Relaxed structures: Pd4CuAgSn2

Hydrostatic pressure was applied to Pd4CuAgSn2. The atoms and the lattice relaxed at each pressure.

Pd4CuAgSn2 (P4/nmm), at 4 GPa, relaxed in r2SCAN (VASP):
{"group": "P4/nmm", "origin": 2, "cell": {"a": 4.413, "c": 12.909}, "sites": [["Ag", "2c", 0.25, 0.25, 0.3704], ["Cu", "2c", 0.25, 0.25, 0.8791], ["Pd", "2a", 0.25, 0.75, 0], ["Pd", "2b", 0.25, 0.75, 0.5], ["Pd", "4f", 0.25, 0.75, 0.2386], ["Sn", "2c", 0.25, 0.25, 0.1196], ["Sn", "2c", 0.25, 0.25, 0.6301]]}

Pd4CuAgSn2 (P4/nmm), at 4 GPa, relaxed in PBEsol (VASP):
{"group": "P4/nmm", "origin": 2, "cell": {"a": 4.377, "c": 12.831}, "sites": [["Ag", "2c", 0.25, 0.25, 0.3706], ["Cu", "2c", 0.25, 0.25, 0.8791], ["Pd", "2a", 0.25, 0.75, 0], ["Pd", "2b", 0.25, 0.75, 0.5], ["Pd", "4f", 0.25, 0.75, 0.2392], ["Sn", "2c", 0.25, 0.25, 0.12], ["Sn", "2c", 0.25, 0.25, 0.6298]]}

Pd4CuAgSn2 (P4/nmm), at 8 GPa, relaxed in r2SCAN (VASP):
{"group": "P4/nmm", "origin": 2, "cell": {"a": 4.381, "c": 12.817}, "sites": [["Ag", "2c", 0.25, 0.25, 0.3705], ["Cu", "2c", 0.25, 0.25, 0.879], ["Pd", "2a", 0.25, 0.75, 0], ["Pd", "2b", 0.25, 0.75, 0.5], ["Pd", "4f", 0.25, 0.75, 0.2389], ["Sn", "2c", 0.25, 0.25, 0.1197], ["Sn", "2c", 0.25, 0.25, 0.6301]]}

Pd4CuAgSn2 (P4/nmm), at 8 GPa, relaxed in PBEsol (VASP):
{"group": "P4/nmm", "origin": 2, "cell": {"a": 4.345, "c": 12.749}, "sites": [["Ag", "2c", 0.25, 0.25, 0.3707], ["Cu", "2c", 0.25, 0.25, 0.879], ["Pd", "2a", 0.25, 0.75, 0], ["Pd", "2b", 0.25, 0.75, 0.5], ["Pd", "4f", 0.25, 0.75, 0.2394], ["Sn", "2c", 0.25, 0.25, 0.12], ["Sn", "2c", 0.25, 0.25, 0.6298]]}

Pd4CuAgSn2 (P4/nmm), at 16 GPa, relaxed in r2SCAN (VASP):
{"group": "P4/nmm", "origin": 2, "cell": {"a": 4.322, "c": 12.678}, "sites": [["Ag", "2c", 0.25, 0.25, 0.3707], ["Cu", "2c", 0.25, 0.25, 0.8789], ["Pd", "2a", 0.25, 0.75, 0], ["Pd", "2b", 0.25, 0.75, 0.5], ["Pd", "4f", 0.25, 0.75, 0.2393], ["Sn", "2c", 0.25, 0.25, 0.1198], ["Sn", "2c", 0.25, 0.25, 0.63]]}

Pd4CuAgSn2 (P4/nmm), at 16 GPa, relaxed in PBEsol (VASP):
{"group": "P4/nmm", "origin": 2, "cell": {"a": 4.291, "c": 12.607}, "sites": [["Ag", "2c", 0.25, 0.25, 0.3708], ["Cu", "2c", 0.25, 0.25, 0.8789], ["Pd", "2a", 0.25, 0.75, 0], ["Pd", "2b", 0.25, 0.75, 0.5], ["Pd", "4f", 0.25, 0.75, 0.2397], ["Sn", "2c", 0.25, 0.25, 0.1201], ["Sn", "2c", 0.25, 0.25, 0.6297]]}
